Orthorhombic NdCo2Ge from first principles

The starting structure is that of ErPd2Ge (Pnma), with Er replaced by Nd, and Pd replaced by Co.

VASP relaxed the atoms and the lattice in PBE, with PBE PAW potentials (Co, Ge_d, Nd_3), a 520 eV cutoff, Gaussian smearing of 0.1 eV and 4×4×5 k-points along the computed cell's own vectors. The spins are collinear and spin–orbit coupling is left out, so no moment has an orbital part. An atom's moment is the part within a sphere round it, so the atoms' moments needn't add up to the cell's. In a test, such moments on V to Ni lay typically 0.2 to 0.4 μB from measured ordered moments. In a test, a search of spin orders like the one below ended with antiparallel spins for three in four known antiferromagnets, and with parallel ones for seven in eight ferromagnets.

Computing times, on virtual CPUs of a shared Intel Xeon server
Method | k-points | Work | Runs | Total CPU time
PBE (VASP) | 4×4×5 | 1 cell of 16 atoms, relaxed | 5 | 2.7 h
A total includes any relaxation, mostly from another method's geometry, and further runs for band edges, spin states, other properties or references, whose cells and meshes can differ.

A machine-learned potential finds that the relaxed structure, once disturbed, distorts and gains about 39 meV per atom or more. The 4f electrons of Nd are frozen in the core, as in Nd³⁺, so no computed moment includes theirs. By Hund's rules the free ion has 3.27 μB, from spin and orbit together, and a crystal's field can lower that. The PBE formation energy is against the pure elements, each relaxed by the same method, and has no fitted corrections. In a test on known compounds, such values lay typically 0.05 eV per atom from measured enthalpies, and over 0.18 in one case of ten. It doesn't show whether the crystal is stable against other compounds.

The crystal is orthorhombic, Pnma (No. 62), with a = 7.366 Å, b = 6.366 Å, c = 5.729 Å. These and the sites are of the conventional cell, and the computed one has 16 atoms.

Element | Site | Position | Spin moment in PBE, without the 4f electrons of Nd (μB)
Co | 8d | 0.3391, 0.0610, 0.4134 | 0.69
Ge | 4c | 0.1275, 1/4, 0.1584 | −0.02
Nd | 4c | 0.0322, 3/4, 0.3490 | −0.08

Net spin moment of the 16-atom cell, without the 4f electrons of Nd: PBE gives 4.77 μB
Formation energy: PBE gives −0.299 eV/atom
Volume: PBE gives 16.79 Å³ per atom

In PBE the state given has parallel spins, and no gap or one of under 0.1 eV. Its spins started with sizes of 2.5 μB on Co. The crystal was first relaxed from a start with parallel spins, and two other patterns of signs were then tried at that geometry. The first state is the one given. The nearest other had antiparallel spins that cancel, and lay 16 meV per atom of Co above it. An order that wasn't tried may lie lower. The relaxation kept the symmetry of the atoms and their starting spins. Any distortions of under 0.02 Å were then averaged out.